Cubic NiIn4 from first principles

NiIn4 was derived from CoIn4 (Im-3m) by replacing Co by Fe, then replacing Fe by Ni.

Our DFT code relaxed the cell in r2SCAN, with our DFT code's soft PAW datasets, plane waves to 500 eV, Gaussian smearing of 0.1 eV. A copy was also relaxed with the hybrid HSE06 (our DFT code), PBEsol (our DFT code) and the machine-learned potential PET-OMat-S.

Computing times, on virtual CPUs of a shared AMD EPYC server
Method | k-points | One run
r2SCAN (our DFT code) | 8×8×8 | 31 s on 1 CPU
r2SCAN (VASP) | 8×8×8 | not given
PBEsol (our DFT code) | 8×8×8 | 19 s on 1 CPU
TPSS (VASP) | 8×8×8 | not given
MS-B86bl (VASP) | 8×8×8 | not given
HSE06 (our DFT code) | 7×7×7 | 39 s on 4 CPUs
HSEsol (our DFT code) | 7×7×7 | 39 s on 4 CPUs
PET-OMat-S | n/a | under 1 s on 1 CPU
PBEsol+DMFT (w2dynamics) | 12×12×12 | not given
One run is the wall time to compute the 5-atom cell from scratch, at fixed geometry with those k-points, plus any analysis of its bands, orbitals and charges, which differs between methods. DMFT's k-points and times are for primitive cells, which can have fewer atoms, and one run covers its bands and all the iterations of its loop.

A machine-learned potential finds that this structure, once disturbed, distorts and gains at least 29 meV per atom. r2SCAN: This metal's shear constants change too much with the k-mesh or smearing to give. The properties listed below are for a state with no moment on Ni. HSE06 tends to make a metal's bands too wide and its moments too large, so a GGA is often nearer to measurement. The density of states is a broadened average over interpolated bands, and can be 20% or more from the value at the Fermi level itself.

Formation energy (eV/atom): r2SCAN gives −0.068, HSE06 gives −0.054, PBEsol gives −0.028, PET-OMat-S gives −0.010
Volume per atom (Å³): r2SCAN gives 22.81, HSE06 gives 22.90, PBEsol gives 22.36, PET-OMat-S gives 23.71
Bulk modulus (GPa): r2SCAN gives 68, HSE06 gives 63, PBEsol gives 69, PET-OMat-S gives 55
Density of states at E_F (states/eV per atom): r2SCAN gives 0.52, HSE06 gives 0.46, PBEsol gives 0.54
Shear modulus (GPa): PET-OMat-S gives 18
Debye temperature from elasticity (K): PET-OMat-S gives 183
Highest phonon at Γ (cm⁻¹): HSE06 gives 210, PBEsol gives 221, PET-OMat-S gives 194

It has no band gap in r2SCAN, and the states at the Fermi level are mainly In p and Ni d. It has none in HSE06 or HSEsol either. With 11×11×11 k-points in place of 8×8×8, r2SCAN gives a density of states at E_F of 0.47 states/eV per atom. Dynamical mean-field theory (PBEsol+DMFT in w2dynamics; U = 8.5 eV and J = 0.93 eV on Ni d) describes the paramagnet at 600 K. Such results depend on U and J. The paramagnet is a Fermi liquid. It has a mass enhancement of 1.1 and no large unscreened d moment.

At 0 K, PBEsol finds a vibration that is very soft or unstable.

Cubic, Im-3m (No. 229), with a = 6.110 Å
Ni 2a (0, 0, 0)
In 8c (1/4, 1/4, 1/4)